Computed properties of HfSiGe5C7 (Cm)

This crystal was built from SnSi6C7 (Imm2; itself made from SiC by substitution) by replacing Sn by Hf, then replacing 83.3% of the Si by Ge in an ordered pattern.

The geometry is from r2SCAN (VASP, 520 eV cutoff) under symmetry constraints. Single-point runs followed with G0W0@r2SCAN (VASP).

Computing times, on virtual CPUs of a shared Intel Xeon server
Method | k-points | One run
r2SCAN (VASP) | 9×9×9 | 4.6 min on 16 CPUs
G0W0@r2SCAN (VASP) | 4×4×4 | 41 min on 16 CPUs
evGW@r2SCAN (VASP) | 3×3×3 | 25 min on 16 CPUs
One run is the wall time to compute the 14-atom cell from scratch, at fixed geometry with those k-points, plus any analysis of its bands, orbitals and charges, which differs between methods.

The G0W0@r2SCAN gap is rough, as its basis and k-mesh aren't fully converged. The formation energy's elemental references include diamond-cubic C.

Property | Method and value
Band gap (eV) | r2SCAN gives 1.65, G0W0@r2SCAN gives 1.94
Formation energy (eV/atom) | r2SCAN gives 0.188
Volume per atom (Å³) | r2SCAN gives 12.26
Harmonic-mean electron mass (m_e) | r2SCAN gives 0.403

In r2SCAN the gap is direct; the valence edge is mainly C p. evGW@r2SCAN tends to overestimate gaps. The self-consistent evGW@r2SCAN in the program VASP gives a band gap of 2.06 eV. The tight-binding model GFN1-xTB disagrees on the harmonic-mean electron mass, giving 1.240 m_e.

At 0 K, the machine-learned potential PET-OMAD-S finds no imaginary vibration in a supercell of 56 atoms. In r2SCAN it is unstable against its elements.

The crystal is monoclinic (Cm). Its primitive cell in fractional coordinates:
a, b, c = 3.248, 4.574, 11.89 Å; α, β, γ = 78.91°, 97.85°, 90°
C 0.3518 0.6477 0.7036
C 0.9207 0.0803 0.8413
C 0.4994 0.4594 0.9987
C 0.0795 0.9234 0.159
C 0.6457 0.358 0.2915
C 0.219 0.7802 0.4381
C 0.7839 0.2402 0.5678
Ge 0.8518 0.9014 0.7036
Ge 0.423 0.3232 0.846
Ge 0.576 0.171 0.1519
Ge 0.1479 0.6048 0.2959
Ge 0.7162 0.0374 0.4324
Si 0.2851 0.4708 0.5702
Hf 0 0.7524 0